Crystal record: CoCu2Sn (Pmmn)

This crystal was derived from AgCu2Sn (Pmmn; itself made from Cu3Sn by substitution) by replacing Ag by Co.

VASP relaxed the cell in PBEsol, with PBE PAW potentials (Co, Cu, Sn_d), a 500 eV cutoff, Gaussian smearing of 0.1 eV. A copy was also relaxed with the machine-learned potential PET-OMat-S.

Computing times, on virtual CPUs of a shared server
Method | k-points | Work | Runs | Total CPU time
PBEsol (VASP) | 9×7×9 | 6 cells of 8 atoms, relaxed | 46 | 5.9 h
PET-OMat-S | n/a | 6 cells of 8 atoms, relaxed, some with phonons and elastic constants | 147 | 0.8 min
This crystal was computed as one of a series. A total includes any relaxation, mostly from another method's geometry, and further runs for band edges, spin states, other properties or references, whose cells and meshes can differ.

The properties listed below are for a state with no moment on Co. The density of states is a broadened average over interpolated bands, and can be 20% or more from the value at the Fermi level itself.

Property | Method and value
Formation energy (eV/atom) | PBEsol gives 0.047, PET-OMat-S gives 0.087
Volume per atom (Å³) | PBEsol gives 13.13, PET-OMat-S gives 13.75
Bulk modulus (GPa) | PET-OMat-S gives 130
Density of states at E_F (states/eV per atom) | PBEsol gives 0.62

It has no band gap in PBEsol, and the states at the Fermi level are mainly Co d.

At 0 K, PET-OMat-S finds no imaginary vibration in a supercell of 64 atoms. In PBEsol it is unstable against its elements.

{"space_group": "Pmmn (No. 59, origin choice 1)", "abc_angstrom": [4.231, 5.183, 4.789], "angles": [90, 90, 90], "sites": [["Cu", "4e", 0, 0.2498, 0.1436], ["Co", "2b", 0.5, 0, 0.3354], ["Sn", "2a", 0, 0, 0.6469]]}